Relaxed structures: AuCu4

Films of AuCu4 with (010) faces were cut to different thicknesses. Each has the bulk's composition, and bare surfaces. The in-plane lattice was held at the bulk's, and all atoms relaxed.

AuCu4 (Immm), relaxed in r2SCAN+D4 (our DFT code):
{"group": "Immm", "cell": {"a": 2.666, "b": 3.516, "c": 13.44}, "sites": [["Au", "2a", 0, 0, 0], ["Cu", "4i", 0, 0, 0.2032], ["Cu", "4i", 0, 0, 0.3879]]}

AuCu4 (Immm), relaxed in LDA (SIESTA):
{"group": "Immm", "cell": {"a": 2.683, "b": 3.351, "c": 13.486}, "sites": [["Au", "2a", 0, 0, 0], ["Cu", "4i", 0, 0, 0.2035], ["Cu", "4i", 0, 0, 0.3867]]}

The (010) surface of AuCu4 (Immm), 3.5 Å film, relaxed in r2SCAN (our DFT code):
10
Lattice="13.4633 0 0 0 2.6738 0 0 0 14.7635" pbc="T T F"
Cu 1.978 1.337 6.005
Cu 11.486 1.337 6.005
Cu 4.236 1.337 6.798
Cu 9.227 1.337 6.798
Au 0 0 7.072
Au 6.732 1.337 7.691
Cu 2.495 0 7.965
Cu 10.968 0 7.965
Cu 4.754 0 8.759
Cu 8.709 0 8.759

The (010) surface of AuCu4 (Immm), 3.5 Å film, relaxed in PBEsol (our DFT code):
10
Lattice="13.375 0 0 0 2.6606 0 0 0 14.7635" pbc="T T F"
Cu 1.96 1.33 6.003
Cu 11.415 1.33 6.003
Cu 4.214 1.33 6.801
Cu 9.161 1.33 6.801
Au 0 0 7.075
Au 6.687 1.33 7.688
Cu 2.473 0 7.963
Cu 10.902 0 7.963
Cu 4.728 0 8.761
Cu 8.647 0 8.761

The (010) surface of AuCu4 (Immm), 3.5 Å film, relaxed in r2SCAN+D4 (our DFT code):
10
Lattice="13.4135 0 0 0 2.6635 0 0 0 14.7635" pbc="T T F"
Cu 1.966 1.332 6.005
Cu 11.448 1.332 6.005
Cu 4.221 1.332 6.791
Cu 9.192 1.332 6.791
Au 0 0 7.098
Au 6.707 1.332 7.666
Cu 2.486 0 7.972
Cu 10.928 0 7.972
Cu 4.741 0 8.758
Cu 8.673 0 8.758

The (010) surface of AuCu4 (Immm), 3.5 Å film, relaxed in LDA (SIESTA):
10
Lattice="13.4723 0 0 0 2.6809 0 0 0 14.7635" pbc="T T F"
Cu 1.805 1.34 6.228
Cu 11.668 1.34 6.228
Cu 4.143 1.34 6.706
Cu 9.33 1.34 6.706
Au 6.736 1.34 7.228
Au 0 0 7.536
Cu 2.593 0 8.057
Cu 10.879 0 8.057
Cu 4.931 0 8.536
Cu 8.541 0 8.536

The (010) surface of AuCu4 (Immm), 5.3 Å film, relaxed in r2SCAN (our DFT code):
15
Lattice="13.4633 0 0 0 2.6738 0 0 0 16.527" pbc="T T F"
Au 6.732 1.337 6.363
Cu 1.607 1.337 6.641
Cu 4.092 1.337 6.575
Cu 9.371 1.337 6.575
Cu 11.857 1.337 6.641
Au 0 0 8.264
Cu 2.88 0 8.264
Cu 5.391 0 8.264
Cu 8.073 0 8.264
Cu 10.583 0 8.264
Cu 1.607 1.337 9.886
Cu 11.857 1.337 9.886
Cu 4.092 1.337 9.952
Cu 9.371 1.337 9.952
Au 6.732 1.337 10.164

The (010) surface of AuCu4 (Immm), 5.3 Å film, relaxed in PBEsol (our DFT code):
15
Lattice="13.375 0 0 0 2.6606 0 0 0 16.527" pbc="T T F"
Au 6.687 1.33 6.382
Cu 1.574 1.33 6.63
Cu 4.059 1.33 6.582
Cu 9.316 1.33 6.582
Cu 11.801 1.33 6.63
Au 0 0 8.264
Cu 2.837 0 8.264
Cu 5.351 0 8.264
Cu 8.024 0 8.264
Cu 10.538 0 8.264
Cu 1.574 1.33 9.897
Cu 4.059 1.33 9.945
Cu 9.316 1.33 9.945
Cu 11.801 1.33 9.897
Au 6.687 1.33 10.145

The (010) surface of AuCu4 (Immm), 5.3 Å film, relaxed in r2SCAN+D4 (our DFT code):
15
Lattice="13.4135 0 0 0 2.6635 0 0 0 16.527" pbc="T T F"
Au 6.707 1.332 6.365
Cu 1.59 1.332 6.625
Cu 4.069 1.332 6.575
Cu 9.345 1.332 6.575
Cu 11.823 1.332 6.625
Au 0 0 8.264
Cu 2.853 0 8.264
Cu 5.363 0 8.264
Cu 8.05 0 8.264
Cu 10.561 0 8.264
Cu 1.59 1.332 9.902
Cu 11.823 1.332 9.902
Cu 4.069 1.332 9.952
Cu 9.345 1.332 9.952
Au 6.707 1.332 10.162

The (010) surface of AuCu4 (Immm), 5.3 Å film, relaxed in LDA (SIESTA):
15
Lattice="13.4723 0 0 0 2.6809 0 0 0 16.527" pbc="T T F"
Au 6.736 1.34 6.421
Cu 4.117 1.34 6.628
Cu 9.356 1.34 6.628
Cu 1.635 1.34 6.718
Cu 11.837 1.34 6.718
Au 0 0 8.264
Cu 2.912 0 8.264
Cu 5.396 0 8.264
Cu 8.076 0 8.264
Cu 10.56 0 8.264
Cu 1.635 1.34 9.809
Cu 11.837 1.34 9.809
Cu 4.117 1.34 9.899
Cu 9.356 1.34 9.899
Au 6.736 1.34 10.106

The (010) surface of AuCu4 (Immm), 7.1 Å film, relaxed in r2SCAN (our DFT code):
20
Lattice="13.4633 0 0 0 2.6738 0 0 0 18.2905" pbc="T T F"
Cu 1.704 1.337 6.493
Au 6.732 1.337 6.514
Cu 11.76 1.337 6.493
Cu 4.126 1.337 6.67
Cu 9.337 1.337 6.67
Au 0 0 7.972
Cu 2.778 0 8.266
Cu 10.686 0 8.266
Cu 5.355 0 8.388
Cu 8.109 0 8.388
Cu 1.377 1.337 9.903
Cu 12.086 1.337 9.903
Cu 3.954 1.337 10.025
Cu 9.509 1.337 10.025
Au 6.732 1.337 10.319
Cu 2.606 0 11.62
Cu 10.858 0 11.62
Au 0 0 11.777
Cu 5.028 0 11.797
Cu 8.435 0 11.797

The (010) surface of AuCu4 (Immm), 7.1 Å film, relaxed in PBEsol (our DFT code):
20
Lattice="13.375 0 0 0 2.6606 0 0 0 18.2905" pbc="T T F"
Cu 1.669 1.33 6.503
Au 6.687 1.33 6.517
Cu 11.706 1.33 6.503
Cu 4.092 1.33 6.667
Cu 9.283 1.33 6.667
Au 0 0 8.005
Cu 2.752 0 8.27
Cu 10.623 0 8.27
Cu 5.32 0 8.376
Cu 8.055 0 8.376
Cu 1.368 1.33 9.914
Cu 12.007 1.33 9.914
Cu 3.935 1.33 10.021
Cu 9.44 1.33 10.021
Au 6.687 1.33 10.286
Cu 2.596 0 11.624
Cu 10.779 0 11.624
Au 0 0 11.773
Cu 5.019 0 11.788
Cu 8.356 0 11.788

The (010) surface of AuCu4 (Immm), 7.1 Å film, relaxed in r2SCAN+D4 (our DFT code):
20
Lattice="13.4135 0 0 0 2.6635 0 0 0 18.2905" pbc="T T F"
Cu 1.688 1.332 6.493
Au 6.707 1.332 6.507
Cu 11.726 1.332 6.493
Cu 4.105 1.332 6.667
Cu 9.309 1.332 6.667
Au 0 0 7.988
Cu 2.765 0 8.268
Cu 10.649 0 8.268
Cu 5.332 0 8.381
Cu 8.081 0 8.381
Cu 1.374 1.332 9.909
Cu 12.039 1.332 9.909
Cu 3.942 1.332 10.023
Cu 9.472 1.332 10.023
Au 6.707 1.332 10.303
Cu 2.602 0 11.624
Cu 10.811 0 11.624
Au 0 0 11.784
Cu 5.019 0 11.797
Cu 8.394 0 11.797

The (010) surface of AuCu4 (Immm), 7.1 Å film, relaxed in LDA (SIESTA):
20
Lattice="13.4723 0 0 0 2.6809 0 0 0 18.2905" pbc="T T F"
Cu 1.732 1.34 6.588
Au 6.736 1.34 6.65
Cu 11.74 1.34 6.588
Cu 4.143 1.34 6.788
Cu 9.329 1.34 6.788
Au 0 0 7.987
Cu 2.781 0 8.305
Cu 10.691 0 8.305
Cu 5.352 0 8.451
Cu 8.121 0 8.451
Cu 1.384 1.34 9.839
Cu 12.088 1.34 9.839
Cu 3.955 1.34 9.985
Cu 9.517 1.34 9.985
Au 6.736 1.34 10.303
Cu 2.593 0 11.503
Cu 10.879 0 11.503
Au 0 0 11.641
Cu 5.004 0 11.702
Cu 8.469 0 11.702
